Relaxed structures from a DFT study of H on P's site in BP (F-43m); neutral, H relaxed off the site

They can include metastable forms, forms that only their symmetry keeps from distorting, and reference structures, such as a clean host or a free molecule. Many lattices were held, and may come from another functional.

A supercell with the defect (32 B, 1 H and 31 P atoms), relaxed in r2SCAN:
64
Lattice="0 9.0641 0 -9.0641 0 0 0 0 9.0641" pbc="T T T"
B -4.541 4.531 0.003
B -6.795 6.807 0.014
B -2.266 6.807 0.003
B -4.541 9.061 0.014
P -3.405 1.134 1.131
P -5.694 3.379 1.145
P -1.137 3.403 1.111
P -7.932 5.671 1.131
P -3.397 5.663 1.136
P -1.113 7.96 1.145
P -5.648 7.914 1.156
H -7.409 0.611 1.655
B -2.271 0.001 2.264
B -4.541 2.252 2.269
B -0.108 2.374 2.315
B -6.799 4.537 2.264
B -2.271 4.537 2.26
B -9.05 6.807 2.269
B -4.518 6.784 2.269
B -6.729 8.995 2.334
P -5.648 1.109 3.416
P -1.113 1.121 3.369
P -7.919 3.379 3.369
P -3.4 3.394 3.39
P -5.661 5.659 3.403
P -1.128 5.666 3.39
P -7.907 7.914 3.416
P -3.393 7.927 3.403
B -6.795 2.252 4.523
B -2.265 2.263 4.523
B -9.061 4.531 4.523
B -4.531 4.525 4.533
B -6.795 6.783 4.546
B -2.259 6.797 4.533
B -9.05 9.061 4.522
B -4.518 9.061 4.546
P -7.932 1.134 5.659
P -3.397 1.13 5.666
P -5.674 3.394 5.664
P -1.135 3.4 5.653
P -7.928 5.663 5.666
P -3.399 5.665 5.665
P -5.661 7.927 5.67
P -1.128 7.94 5.664
B -6.799 0.001 6.792
B -2.271 0.005 6.793
B -4.541 2.263 6.798
B -0.005 2.271 6.784
B -6.803 4.537 6.793
B -2.268 4.534 6.796
B -9.061 6.807 6.798
B -4.531 6.797 6.805
P -1.138 1.155 7.926
P -7.953 3.404 7.926
P -3.411 3.4 7.929
P -5.674 5.666 7.936
P -1.135 5.677 7.929
P -3.4 7.94 7.936
P -5.694 1.121 7.951
P -7.919 7.96 7.951
B -6.749 2.375 8.955
B -0.109 9.014 8.955
B -2.28 2.271 9.059
B -0.005 4.546 9.059

A supercell with the defect (108 B, 1 H and 107 P atoms), relaxed in r2SCAN:
216
Lattice="0 13.5962 0 -13.5962 0 0 0 0 13.5962" pbc="T T T"
B -4.534 0.002 0
B -6.802 2.264 0.002
B -9.074 4.526 0.003
B -11.332 6.801 0
B -6.802 6.798 0
B -13.594 9.069 0.002
B -9.064 9.066 0.002
B -4.532 9.068 0
B -11.325 11.339 0.016
B -6.799 11.331 0.002
B -2.26 11.34 0.003
B -9.072 13.591 0.016
P -7.935 1.13 1.136
P -3.402 1.136 1.13
P -10.228 3.376 1.146
P -5.669 3.399 1.132
P -1.14 3.406 1.111
P -12.467 5.668 1.13
P -7.936 5.662 1.135
P -3.407 5.673 1.128
P -10.198 7.931 1.134
P -5.664 7.93 1.133
P -1.134 7.934 1.132
P -12.461 10.201 1.136
P -7.922 10.187 1.138
P -3.396 10.202 1.135
P -5.666 12.463 1.134
P -1.11 12.494 1.146
P -10.176 12.442 1.159
H -11.937 0.607 1.659
B -2.27 0.004 2.262
B -9.072 2.25 2.271
B -4.534 2.266 2.264
B -0.108 2.375 2.313
B -11.333 4.537 2.262
B -6.801 4.53 2.266
B -2.277 4.544 2.257
B -9.065 6.798 2.266
B -4.534 6.801 2.265
B 0 6.801 2.264
B -11.327 9.065 2.268
B -6.792 9.058 2.267
B -2.264 9.067 2.266
B -13.58 11.339 2.271
B -9.044 11.31 2.27
B -4.531 11.331 2.266
B -11.257 13.524 2.338
B -6.798 13.594 2.268
P -10.176 1.107 3.421
P -5.666 1.132 3.399
P -1.11 1.12 3.368
P -12.451 3.376 3.368
P -7.937 3.395 3.396
P -3.396 3.397 3.392
P -10.199 5.664 3.398
P -5.665 5.663 3.397
P -1.131 5.662 3.392
P -12.463 7.931 3.399
P -7.929 7.927 3.4
P -3.397 7.931 3.397
P -10.191 10.19 3.406
P -5.661 10.194 3.4
P -1.129 10.203 3.396
P -12.437 12.442 3.421
P -7.924 12.456 3.406
P -3.398 12.464 3.398
B -4.531 0 4.531
B -11.325 2.25 4.524
B -6.799 2.264 4.531
B -2.26 2.263 4.522
B -13.593 4.526 4.522
B -9.066 4.53 4.53
B -4.53 4.53 4.529
B -11.329 6.798 4.531
B -6.796 6.795 4.532
B -2.264 6.797 4.529
B -13.594 9.066 4.531
B -9.06 9.058 4.536
B -4.528 9.063 4.532
B -6.791 11.326 4.536
B -2.263 11.332 4.53
B -13.58 13.591 4.524
B -11.326 11.31 4.552
B -9.044 13.592 4.552
P -12.461 1.13 5.662
P -7.922 1.128 5.675
P -3.396 1.131 5.66
P -10.201 3.395 5.66
P -5.666 3.398 5.662
P -1.129 3.394 5.656
P -12.461 5.662 5.66
P -7.932 5.662 5.665
P -3.398 5.664 5.661
P -10.196 7.927 5.668
P -5.664 7.929 5.665
P -1.132 7.931 5.662
P -12.459 10.187 5.675
P -7.928 10.194 5.668
P -3.396 10.198 5.665
P -10.191 12.456 5.673
P -5.661 12.462 5.668
P -1.129 12.466 5.66
B -6.792 -0.001 6.804
B -2.264 0 6.795
B -13.594 2.264 6.794
B -9.064 2.264 6.796
B -4.532 2.266 6.794
B -11.33 4.53 6.795
B -6.799 4.531 6.797
B -2.265 4.531 6.791
B -9.063 6.795 6.799
B -4.531 6.797 6.797
B 0 6.798 6.794
B -11.329 9.058 6.804
B -6.796 9.062 6.8
B -2.264 9.065 6.797
B -13.594 11.331 6.796
B -9.06 11.326 6.804
B -4.528 11.33 6.799
B -11.327 13.594 6.797
P -10.198 1.132 7.931
P -5.664 1.133 7.932
P -1.134 1.134 7.928
P -12.465 3.399 7.928
P -7.934 3.398 7.931
P -3.401 3.4 7.926
P -10.199 5.663 7.931
P -5.667 5.665 7.93
P -1.134 5.666 7.926
P -12.463 7.93 7.932
P -7.932 7.929 7.933
P -3.399 7.932 7.93
P -10.196 10.194 7.935
P -5.664 10.197 7.933
P -1.132 10.2 7.931
P -12.463 12.463 7.931
P -7.929 12.462 7.935
P -3.397 12.465 7.931
B -9.065 0 9.065
B -4.534 0.001 9.062
B 0 0.002 9.061
B -11.332 2.266 9.061
B -6.802 2.266 9.064
B -2.269 2.269 9.058
B -9.067 4.53 9.065
B -4.534 4.533 9.061
B -0.002 4.536 9.058
B -11.331 6.801 9.062
B -6.799 6.797 9.065
B -2.266 6.801 9.061
B -9.063 9.063 9.067
B -4.531 9.066 9.065
B 0 9.068 9.064
B -11.329 11.331 9.065
B -6.796 11.33 9.067
B -2.264 11.334 9.065
P -12.467 1.136 10.195
P -7.936 1.131 10.201
P -3.407 1.139 10.19
P -10.205 3.397 10.201
P -5.671 3.4 10.196
P -1.139 3.405 10.19
P -12.469 5.673 10.19
P -7.936 5.664 10.199
P -3.403 5.668 10.194
P -10.199 7.931 10.199
P -5.667 7.932 10.198
P -1.134 7.936 10.196
P -12.461 10.202 10.201
P -7.932 10.198 10.2
P -3.398 10.201 10.199
P -10.199 12.464 10.198
P -5.665 12.465 10.199
P -1.131 12.471 10.201
B -11.333 0.004 11.326
B -6.801 0 11.332
B -2.277 0.009 11.319
B -9.074 2.263 11.336
B -4.538 2.269 11.327
B -0.007 2.274 11.317
B -11.339 4.544 11.319
B -6.805 4.531 11.331
B -2.27 4.537 11.326
B -9.067 6.797 11.332
B -4.534 6.801 11.329
B -0.002 6.804 11.327
B -11.33 9.067 11.332
B -6.799 9.065 11.332
B -2.265 9.071 11.331
B -13.593 11.34 11.336
B -9.066 11.332 11.332
B -4.53 11.334 11.332
P -10.228 1.12 12.487
P -5.669 1.134 12.463
P -1.14 1.155 12.456
P -12.486 3.406 12.456
P -7.94 3.394 12.468
P -3.407 3.405 12.458
P -10.205 5.662 12.465
P -5.671 5.666 12.462
P -1.139 5.673 12.458
P -12.465 7.934 12.463
P -7.934 7.931 12.464
P -3.401 7.936 12.462
P -10.201 10.203 12.467
P -5.666 10.2 12.464
P -1.129 10.206 12.468
P -12.451 12.494 12.487
P -7.937 12.466 12.467
P -3.396 12.471 12.465
B -11.283 2.375 13.488
B -0.108 13.549 13.488
B -2.279 2.274 13.588
B -4.538 4.536 13.593
B -0.007 4.546 13.588
B -2.269 6.804 13.593

A supercell with the defect (32 B, 1 H and 31 P atoms), relaxed in HSE06 with r2SCAN's correction to the forces for the k-mesh:
64
Lattice="0 9.0329 0 -9.0329 0 0 0 0 9.0329" pbc="T T T"
B -4.527 4.516 0.002
B -6.77 6.786 0.012
B -2.255 6.788 0.002
B -4.525 9.031 0.012
P -3.396 1.13 1.128
P -5.679 3.365 1.144
P -1.138 3.393 1.104
P -3.387 5.642 1.133
P -7.907 5.651 1.128
P -1.111 7.934 1.143
P -5.627 7.883 1.155
H -7.379 0.607 1.652
B -2.264 0.003 2.255
B -4.525 2.246 2.26
B -0.095 2.356 2.286
B -6.775 4.525 2.255
B -2.261 4.522 2.251
B -9.018 6.787 2.26
B -4.499 6.76 2.261
B -6.699 8.962 2.329
P -5.627 1.103 3.408
P -1.111 1.115 3.357
P -7.892 3.366 3.357
P -3.39 3.381 3.379
P -5.643 5.639 3.393
P -1.126 5.645 3.379
P -7.881 7.884 3.407
P -3.383 7.898 3.393
B -6.77 2.246 4.505
B -2.255 2.256 4.503
B -9.029 4.516 4.503
B -4.514 4.51 4.516
B -6.769 6.761 4.531
B -2.249 6.775 4.516
B -9.018 9.031 4.505
B -4.499 9.03 4.531
P -7.907 1.13 5.64
P -3.387 1.125 5.649
P -5.657 3.381 5.646
P -1.134 3.389 5.632
P -7.903 5.642 5.649
P -3.39 5.645 5.646
P -1.126 7.912 5.646
P -5.643 7.899 5.653
B -6.775 0.003 6.766
B -2.261 0.008 6.77
B -4.527 2.256 6.776
B -0.006 2.266 6.756
B -6.78 4.522 6.769
B -2.26 4.521 6.77
B -9.029 6.788 6.775
B -4.514 6.775 6.781
P -5.679 1.115 7.926
P -1.138 1.154 7.898
P -7.932 3.393 7.898
P -3.403 3.389 7.902
P -5.657 5.646 7.91
P -1.134 5.659 7.902
P -7.892 7.934 7.926
P -3.39 7.912 7.91
B -6.746 2.354 8.937
B -0.096 9.005 8.935
B -2.274 2.266 9.025
B -0.006 4.535 9.025

A supercell with the defect (32 B, 1 H and 31 P atoms), relaxed in PBEsol with r2SCAN's correction to the forces for the k-mesh:
64
Lattice="0 9.0421 0 -9.0421 0 0 0 0 9.0421" pbc="T T T"
B -4.531 4.52 0.003
B -6.777 6.793 0.012
B -2.257 6.794 0.003
B -4.529 9.04 0.012
P -3.399 1.131 1.13
P -5.685 3.368 1.145
P -1.137 3.395 1.106
P -3.39 5.648 1.135
P -7.915 5.656 1.13
P -1.11 7.943 1.145
P -5.636 7.893 1.155
H -7.405 0.621 1.64
B -2.267 0.002 2.258
B -4.529 2.249 2.262
B -0.095 2.358 2.292
B -6.781 4.53 2.258
B -2.263 4.526 2.254
B -9.028 6.793 2.262
B -4.505 6.768 2.264
B -6.714 8.977 2.326
P -5.636 1.106 3.409
P -1.11 1.116 3.36
P -7.9 3.368 3.36
P -3.393 3.384 3.382
P -5.648 5.644 3.397
P -1.126 5.65 3.382
P -7.89 7.893 3.409
P -3.387 7.906 3.397
B -6.777 2.249 4.51
B -2.257 2.258 4.508
B -9.037 4.52 4.508
B -4.518 4.514 4.522
B -6.775 6.768 4.535
B -2.251 6.781 4.522
B -9.028 9.04 4.51
B -4.505 9.039 4.535
P -7.915 1.131 5.646
P -1.134 3.392 5.638
P -3.39 1.126 5.655
P -5.662 3.384 5.652
P -7.91 5.648 5.655
P -3.392 5.65 5.653
P -5.648 7.906 5.658
P -1.126 7.92 5.652
B -6.781 0.002 6.773
B -2.263 0.007 6.777
B -4.531 2.258 6.782
B -0.005 2.268 6.763
B -6.786 4.526 6.777
B -2.261 4.524 6.778
B -9.037 6.794 6.782
B -4.518 6.781 6.789
P -5.685 1.116 7.935
P -1.137 1.154 7.908
P -7.939 3.395 7.908
P -3.407 3.392 7.911
P -5.662 5.65 7.919
P -1.134 5.665 7.911
P -7.9 7.943 7.935
P -3.393 7.92 7.919
B -6.747 2.358 8.944
B -0.095 9.01 8.944
B -2.276 2.268 9.034
B -0.005 4.539 9.034
